Relaxed structures: SrGaAl2As

In SrGaAl2As, every Ga atom was replaced by Zn or In. Each began in the structure of SrGaAl2As, and the atoms and the lattice relaxed within its symmetry.

SrGaAl2As (P3m1), relaxed in AM05 (VASP):
{"group": "P3m1", "cell": {"a": 4.225, "c": 7.449}, "sites": [["Al", "1a", 0, 0, 0.6085], ["Al", "1b", "1/3", "2/3", 0.3651], ["As", "1b", "1/3", "2/3", 0.7378], ["Ga", "1a", 0, 0, 0.2743], ["Sr", "1c", "2/3", "1/3", 0.0143]]}

SrGaAl2As (P3m1), relaxed in BLYP (SIESTA):
{"group": "P3m1", "cell": {"a": 4.379, "c": 7.706}, "sites": [["Al", "1a", 0, 0, 0.6116], ["Al", "1b", "1/3", "2/3", 0.3497], ["As", "1b", "1/3", "2/3", 0.7435], ["Ga", "1a", 0, 0, 0.2793], ["Sr", "1c", "2/3", "1/3", 0.0159]]}

SrZnAl2As (P3m1), relaxed in PBEsol (GPAW):
{"group": "P3m1", "cell": {"a": 4.116, "c": 7.776}, "sites": [["Al", "1a", 0, 0, 0.6009], ["Al", "1b", "1/3", "2/3", 0.371], ["As", "1b", "1/3", "2/3", 0.7402], ["Sr", "1c", "2/3", "1/3", 0.012], ["Zn", "1a", 0, 0, 0.2759]]}

SrZnAl2As (P3m1), relaxed in AM05 (VASP):
{"group": "P3m1", "cell": {"a": 4.114, "c": 7.787}, "sites": [["Al", "1a", 0, 0, 0.5998], ["Al", "1b", "1/3", "2/3", 0.3733], ["As", "1b", "1/3", "2/3", 0.7388], ["Sr", "1c", "2/3", "1/3", 0.0125], ["Zn", "1a", 0, 0, 0.2757]]}

SrZnAl2As (P3m1), relaxed in BLYP (SIESTA):
{"group": "P3m1", "cell": {"a": 4.271, "c": 8.015}, "sites": [["Al", "1a", 0, 0, 0.6052], ["Al", "1b", "1/3", "2/3", 0.3601], ["As", "1b", "1/3", "2/3", 0.7452], ["Sr", "1c", "2/3", "1/3", 0.0111], ["Zn", "1a", 0, 0, 0.2784]]}

SrInAl2As (P3m1), relaxed in AM05 (VASP):
{"group": "P3m1", "cell": {"a": 4.381, "c": 7.608}, "sites": [["Al", "1a", 0, 0, 0.6197], ["Al", "1b", "1/3", "2/3", 0.3864], ["As", "1b", "1/3", "2/3", 0.7359], ["In", "1a", 0, 0, 0.2659], ["Sr", "1c", "2/3", "1/3", 0.9921]]}

SrInAl2As (P3m1), relaxed in BLYP (SIESTA):
{"group": "P3m1", "cell": {"a": 4.584, "c": 7.783}, "sites": [["Al", "1a", 0, 0, 0.6237], ["Al", "1b", "1/3", "2/3", 0.3758], ["As", "1b", "1/3", "2/3", 0.7385], ["In", "1a", 0, 0, 0.2679], ["Sr", "1c", "2/3", "1/3", 0.9941]]}
